Relaxed structures: Ti8MnWCo2

Shear strain was applied to Ti8MnWCo2 between [100] and [010]. The strain is the decrease of the right angle between them, in hundredths of a radian. Indices refer to the conventional cell of the ordered crystal (C2/m). Only the atoms relaxed in the strained cells.

Ti8MnWCo2 (C2/m), +1.5% shear strain between [100] and [010], relaxed in r2SCAN:
{"group": "P-1", "cell": {"a": 5.213, "b": 6.054, "c": 6.145, "alpha": 90.15, "beta": 106.96, "gamma": 106.7}, "sites": [["Co", "1b", 0, 0, 0.5], ["Co", "1c", 0, 0.5, 0], ["Mn", "1g", 0, 0.5, 0.5], ["Ti", "2i", 0.3043, 0.3325, 0.3331], ["Ti", "2i", 0.3046, 0.8209, 0.3332], ["Ti", "2i", 0.3048, 0.3328, 0.8204], ["Ti", "2i", 0.3133, 0.8234, 0.8227], ["W", "1a", 0, 0, 0]]}

Ti8MnWCo2 (C2/m), +1.5% shear strain between [100] and [010], relaxed in PBEsol:
{"group": "P-1", "cell": {"a": 5.151, "b": 6.009, "c": 6.1, "alpha": 89.98, "beta": 72.87, "gamma": 73.13}, "sites": [["Co", "1b", 0, 0, 0.5], ["Co", "1c", 0, 0.5, 0], ["Mn", "1g", 0, 0.5, 0.5], ["Ti", "2i", 0.3054, 0.6672, 0.6668], ["Ti", "2i", 0.3071, 0.1788, 0.6662], ["Ti", "2i", 0.3072, 0.6666, 0.1793], ["Ti", "2i", 0.3154, 0.1764, 0.177], ["W", "1a", 0, 0, 0]]}

Ti8MnWCo2 (C2/m), +3% shear strain between [100] and [010], relaxed in r2SCAN:
{"group": "P-1", "cell": {"a": 5.213, "b": 6.008, "c": 6.191, "alpha": 90.15, "beta": 107.09, "gamma": 106.56}, "sites": [["Co", "1b", 0, 0, 0.5], ["Co", "1c", 0, 0.5, 0], ["Mn", "1g", 0, 0.5, 0.5], ["Ti", "2i", 0.3042, 0.3322, 0.3334], ["Ti", "2i", 0.3046, 0.8211, 0.3335], ["Ti", "2i", 0.3049, 0.3326, 0.8201], ["Ti", "2i", 0.3134, 0.8238, 0.8223], ["W", "1a", 0, 0, 0]]}

Ti8MnWCo2 (C2/m), +3% shear strain between [100] and [010], relaxed in PBEsol:
{"group": "P-1", "cell": {"a": 5.151, "b": 5.964, "c": 6.145, "alpha": 89.98, "beta": 72.73, "gamma": 73.26}, "sites": [["Co", "1b", 0, 0, 0.5], ["Co", "1c", 0, 0.5, 0], ["Mn", "1g", 0, 0.5, 0.5], ["Ti", "2i", 0.3052, 0.6675, 0.6666], ["Ti", "2i", 0.307, 0.1786, 0.666], ["Ti", "2i", 0.3073, 0.6668, 0.1796], ["Ti", "2i", 0.3154, 0.1761, 0.1773], ["W", "1a", 0, 0, 0]]}

Ti8MnWCo2 (C2/m), +4.5% shear strain between [100] and [010], relaxed in r2SCAN:
{"group": "P-1", "cell": {"a": 5.213, "b": 5.962, "c": 6.237, "alpha": 90.15, "beta": 107.22, "gamma": 106.43}, "sites": [["Co", "1b", 0, 0, 0.5], ["Co", "1c", 0, 0.5, 0], ["Mn", "1g", 0, 0.5, 0.5], ["Ti", "2i", 0.304, 0.3319, 0.3337], ["Ti", "2i", 0.3045, 0.8213, 0.3337], ["Ti", "2i", 0.305, 0.3325, 0.8197], ["Ti", "2i", 0.3136, 0.8242, 0.8219], ["W", "1a", 0, 0, 0]]}

Ti8MnWCo2 (C2/m), +4.5% shear strain between [100] and [010], relaxed in PBEsol:
{"group": "P-1", "cell": {"a": 5.151, "b": 5.918, "c": 6.191, "alpha": 89.98, "beta": 72.6, "gamma": 73.39}, "sites": [["Co", "1b", 0, 0, 0.5], ["Co", "1c", 0, 0.5, 0], ["Mn", "1g", 0, 0.5, 0.5], ["Ti", "2i", 0.3051, 0.6676, 0.6663], ["Ti", "2i", 0.3069, 0.1784, 0.6658], ["Ti", "2i", 0.3074, 0.667, 0.1799], ["Ti", "2i", 0.3155, 0.1759, 0.1777], ["W", "1a", 0, 0, 0]]}
